AgTlSe2 (I-4m2)

AgTlSe2 was derived from AgTlTe2 (I-4m2) by replacing Te by Se.

Method
The geometry is from r2SCAN (VASP, 450 eV cutoff) under symmetry constraints. Values from PBEsol (VASP), the machine-learned potential SevenNet-l3i5 and r2SCAN+rVV10 (VASP) follow a separate relaxation.

Computing times, on virtual CPUs of a shared Intel Xeon server
Method | k-points | One run
r2SCAN (VASP) | 11×11×11 | 3 min on 1 CPU
PBEsol (VASP) | 11×11×11 | 65 s on 1 CPU
r2SCAN+rVV10 (VASP) | 11×11×11 | 2.3 min on 2 CPUs
SevenNet-l3i5 | n/a | under 1 s on 1 CPU
One run is the wall time to compute the 4-atom cell from scratch, at fixed geometry with those k-points, plus any analysis of its bands, orbitals and charges, which differs between methods.

The cell's proportions changed by 25% as it relaxed. A machine-learned potential finds that this structure, once disturbed, distorts and gains at least 128 meV per atom. The Fermi velocity is from interpolated bands, which at times puts it 10 to 20% too low. The density of states is a broadened average over interpolated bands, and can be 20% or more from the value at the Fermi level itself.

Structure
The crystal is tetragonal (I-4m2). Its primitive cell in fractional coordinates:
a, b, c = 3.636, 3.636, 8.064 Å; α, β, γ = 103.03°, 76.97°, 90°
Ag 0.75 0.75 0.5
Se 0.3695 0.6305 0.261
Se 0.6305 0.3695 0.739
Tl 0 0 0

Properties
Property | r2SCAN | PBEsol | SevenNet-l3i5 | r2SCAN+rVV10
Formation energy (eV/atom) | −0.028 | 0.013 | −0.016 | −0.026
Volume per atom (Å³) | 25.26 | 23.82 | 25.94 | 24.64
Density of states at E_F (states/eV per atom) | 0.62 | 0.56 | n/a | 0.59
Highest phonon at Γ (cm⁻¹) | n/a | 174 | 156 | n/a
Mean Fermi velocity (10⁵ m/s) | 5.1 | 5.6 | n/a | 5.4

It has no band gap in r2SCAN, and the states at the Fermi level are mainly Se p.

Stability
At 0 K, PBEsol finds no imaginary vibration at the zone centre, though SevenNet-l3i5 finds almost no stiffness against one strain.